Relaxed structures: Ti2VPt

In Ti2VPt, one Pt atom in 8 was replaced by Zn or Ag. All runs used one cell of 32 atoms, in which the atoms and the lattice relaxed.

Zn substituting for Pt in Ti2VPt (Fm-3m), 1 in 8, spin-polarized, relaxed in PBEsol:
{"group": "Fm-3m", "cell": {"a": 12.338}, "sites": [["Pt", "4b", 0, 0, 0.5], ["Pt", "24d", 0, 0.25, 0.25], ["Ti", "32f", 0.124, 0.124, 0.124], ["Ti", "32f", 0.1247, 0.1247, 0.3753], ["V", "8c", 0.25, 0.25, 0.25], ["V", "24e", 0, 0, 0.2501], ["Zn", "4a", 0, 0, 0]]}

Zn substituting for Pt in Ti2VPt (Fm-3m), 1 in 8, spin-polarized, relaxed in r2SCAN:
{"group": "Fm-3m", "cell": {"a": 12.499}, "sites": [["Pt", "4b", 0, 0, 0.5], ["Pt", "24d", 0, 0.25, 0.25], ["Ti", "32f", 0.1231, 0.1231, 0.1231], ["Ti", "32f", 0.1244, 0.1244, 0.3756], ["V", "8c", 0.25, 0.25, 0.25], ["V", "24e", 0, 0, 0.2508], ["Zn", "4a", 0, 0, 0]]}

Ag substituting for Pt in Ti2VPt (Fm-3m), 1 in 8, spin-polarized, relaxed in PBEsol:
{"group": "Fm-3m", "cell": {"a": 12.355}, "sites": [["Ag", "4a", 0, 0, 0], ["Pt", "4b", 0, 0, 0.5], ["Pt", "24d", 0, 0.25, 0.25], ["Ti", "32f", 0.1248, 0.1248, 0.3752], ["Ti", "32f", 0.1271, 0.1271, 0.1271], ["V", "8c", 0.25, 0.25, 0.25], ["V", "24e", 0, 0, 0.2501]]}

Ag substituting for Pt in Ti2VPt (Fm-3m), 1 in 8, spin-polarized, relaxed in r2SCAN (doubtful):
{"group": "Fm-3m", "cell": {"a": 12.531}, "sites": [["Ag", "4a", 0, 0, 0], ["Pt", "4b", 0, 0, 0.5], ["Pt", "24d", 0, 0.25, 0.25], ["Ti", "32f", 0.1249, 0.1249, 0.3751], ["Ti", "32f", 0.1258, 0.1258, 0.1258], ["V", "8c", 0.25, 0.25, 0.25], ["V", "24e", 0, 0, 0.2511]]}
